Relaxed structures: W5Mo3

In W5Mo3, every W atom was replaced by Co or Ru. Each began in the structure of W5Mo3, and the atoms and the lattice relaxed within its symmetry.

W5Mo3 (P4/mmm), relaxed in r2SCAN (our DFT code):
{"group": "P4/mmm", "cell": {"a": 3.161, "c": 12.66}, "sites": [["Mo", "1b", 0, 0, 0.5], ["Mo", "2h", 0.5, 0.5, 0.1247], ["W", "1a", 0, 0, 0], ["W", "2g", 0, 0, 0.2499], ["W", "2h", 0.5, 0.5, 0.3751]]}

W5Mo3 (P4/mmm), relaxed in PBEsol (our DFT code):
{"group": "P4/mmm", "cell": {"a": 3.144, "c": 12.585}, "sites": [["Mo", "1b", 0, 0, 0.5], ["Mo", "2h", 0.5, 0.5, 0.1246], ["W", "1a", 0, 0, 0], ["W", "2g", 0, 0, 0.2498], ["W", "2h", 0.5, 0.5, 0.3751]]}

W5Mo3 (P4/mmm), relaxed in AM05 (VASP):
{"group": "P4/mmm", "cell": {"a": 3.141, "c": 12.573}, "sites": [["Mo", "1b", 0, 0, 0.5], ["Mo", "2h", 0.5, 0.5, 0.1246], ["W", "1a", 0, 0, 0], ["W", "2g", 0, 0, 0.2498], ["W", "2h", 0.5, 0.5, 0.3751]]}

W5Mo3 (P4/mmm), relaxed in MS-B86bl (VASP):
{"group": "P4/mmm", "cell": {"a": 3.155, "c": 12.628}, "sites": [["Mo", "1b", 0, 0, 0.5], ["Mo", "2h", 0.5, 0.5, 0.1248], ["W", "1a", 0, 0, 0], ["W", "2g", 0, 0, 0.2499], ["W", "2h", 0.5, 0.5, 0.3751]]}

W5Mo3 (P4/mmm), relaxed in HSEsol (our DFT code):
{"group": "P4/mmm", "cell": {"a": 3.132, "c": 12.552}, "sites": [["Mo", "1b", 0, 0, 0.5], ["Mo", "2h", 0.5, 0.5, 0.1247], ["W", "1a", 0, 0, 0], ["W", "2g", 0, 0, 0.2494], ["W", "2h", 0.5, 0.5, 0.3754]]}

W5Mo3 (P4/mmm), relaxed in HSE06 (our DFT code):
{"group": "P4/mmm", "cell": {"a": 3.15, "c": 12.621}, "sites": [["Mo", "1b", 0, 0, 0.5], ["Mo", "2h", 0.5, 0.5, 0.1247], ["W", "1a", 0, 0, 0], ["W", "2g", 0, 0, 0.2495], ["W", "2h", 0.5, 0.5, 0.3754]]}

Co5Mo3 (P4/mmm), spin-polarized, not the ground state, unstable to distortion according to a learned potential, relaxed in PBEsol (our DFT code) (doubtful: the run may have ended in a false, metastable or unconverged electronic or spin state):
{"group": "P4/mmm", "cell": {"a": 3.04, "c": 10.501}, "sites": [["Co", "1a", 0, 0, 0], ["Co", "2g", 0, 0, 0.2515], ["Co", "2h", 0.5, 0.5, 0.3765], ["Mo", "1b", 0, 0, 0.5], ["Mo", "2h", 0.5, 0.5, 0.1401]]}

Co5Mo3 (P4/mmm), spin-polarized, not the ground state, unstable to distortion according to a learned potential, relaxed in MS-B86bl (VASP):
{"group": "P4/mmm", "cell": {"a": 3.049, "c": 10.773}, "sites": [["Co", "1a", 0, 0, 0], ["Co", "2g", 0, 0, 0.2581], ["Co", "2h", 0.5, 0.5, 0.3735], ["Mo", "1b", 0, 0, 0.5], ["Mo", "2h", 0.5, 0.5, 0.1367]]}

Ru5Mo3 (P4/mmm), unstable to distortion according to a learned potential, relaxed in PBEsol (our DFT code):
{"group": "P4/mmm", "cell": {"a": 3.148, "c": 11.699}, "sites": [["Mo", "1b", 0, 0, 0.5], ["Mo", "2h", 0.5, 0.5, 0.1387], ["Ru", "1a", 0, 0, 0], ["Ru", "2g", 0, 0, 0.2374], ["Ru", "2h", 0.5, 0.5, 0.3792]]}

Ru5Mo3 (P4/mmm), unstable to distortion according to a learned potential, relaxed in AM05 (VASP):
{"group": "P4/mmm", "cell": {"a": 3.141, "c": 11.687}, "sites": [["Mo", "1b", 0, 0, 0.5], ["Mo", "2h", 0.5, 0.5, 0.1387], ["Ru", "1a", 0, 0, 0], ["Ru", "2g", 0, 0, 0.2376], ["Ru", "2h", 0.5, 0.5, 0.379]]}

Ru5Mo3 (P4/mmm), unstable to distortion according to a learned potential, relaxed in MS-B86bl (VASP):
{"group": "P4/mmm", "cell": {"a": 3.157, "c": 11.798}, "sites": [["Mo", "1b", 0, 0, 0.5], ["Mo", "2h", 0.5, 0.5, 0.1384], ["Ru", "1a", 0, 0, 0], ["Ru", "2g", 0, 0, 0.237], ["Ru", "2h", 0.5, 0.5, 0.3796]]}

Ru5Mo3 (P4/mmm), unstable to distortion according to a learned potential, relaxed in HSEsol (our DFT code):
{"group": "P4/mmm", "cell": {"a": 3.121, "c": 11.686}, "sites": [["Mo", "1b", 0, 0, 0.5], ["Mo", "2h", 0.5, 0.5, 0.1393], ["Ru", "1a", 0, 0, 0], ["Ru", "2g", 0, 0, 0.2353], ["Ru", "2h", 0.5, 0.5, 0.3802]]}

Ru5Mo3 (P4/mmm), unstable to distortion according to a learned potential, relaxed in HSE06 (our DFT code):
{"group": "P4/mmm", "cell": {"a": 3.139, "c": 11.782}, "sites": [["Mo", "1b", 0, 0, 0.5], ["Mo", "2h", 0.5, 0.5, 0.1393], ["Ru", "1a", 0, 0, 0], ["Ru", "2g", 0, 0, 0.2347], ["Ru", "2h", 0.5, 0.5, 0.3807]]}

Ru5Mo3 (P4/mmm), held on the lattice of W5Mo3, relaxed in r2SCAN (our DFT code):
{"group": "P4/mmm", "cell": {"a": 3.161, "c": 12.658}, "sites": [["Mo", "1b", 0, 0, 0.5], ["Mo", "2h", 0.5, 0.5, 0.1353], ["Ru", "1a", 0, 0, 0], ["Ru", "2g", 0, 0, 0.2297], ["Ru", "2h", 0.5, 0.5, 0.3859]]}

Ru5Mo3 (P4/mmm), held on the lattice of W5Mo3, relaxed in PBEsol (our DFT code):
{"group": "P4/mmm", "cell": {"a": 3.144, "c": 12.585}, "sites": [["Mo", "1b", 0, 0, 0.5], ["Mo", "2h", 0.5, 0.5, 0.1352], ["Ru", "1a", 0, 0, 0], ["Ru", "2g", 0, 0, 0.231], ["Ru", "2h", 0.5, 0.5, 0.385]]}

Ru5Mo3 (P4/mmm), held on the lattice of W5Mo3, relaxed in AM05 (VASP):
{"group": "P4/mmm", "cell": {"a": 3.14, "c": 12.576}, "sites": [["Mo", "1b", 0, 0, 0.5], ["Mo", "2h", 0.5, 0.5, 0.1351], ["Ru", "1a", 0, 0, 0], ["Ru", "2g", 0, 0, 0.2313], ["Ru", "2h", 0.5, 0.5, 0.3849]]}

Ru5Mo3 (P4/mmm), held on the lattice of W5Mo3, relaxed in MS-B86bl (VASP):
{"group": "P4/mmm", "cell": {"a": 3.154, "c": 12.629}, "sites": [["Mo", "1b", 0, 0, 0.5], ["Mo", "2h", 0.5, 0.5, 0.1351], ["Ru", "1a", 0, 0, 0], ["Ru", "2g", 0, 0, 0.231], ["Ru", "2h", 0.5, 0.5, 0.3852]]}

Ru5Mo3 (P4/mmm), held on the lattice of W5Mo3, relaxed in HSE06 (our DFT code):
{"group": "P4/mmm", "cell": {"a": 3.15, "c": 12.622}, "sites": [["Mo", "1b", 0, 0, 0.5], ["Mo", "2h", 0.5, 0.5, 0.136], ["Ru", "1a", 0, 0, 0], ["Ru", "2g", 0, 0, 0.2271], ["Ru", "2h", 0.5, 0.5, 0.3863]]}
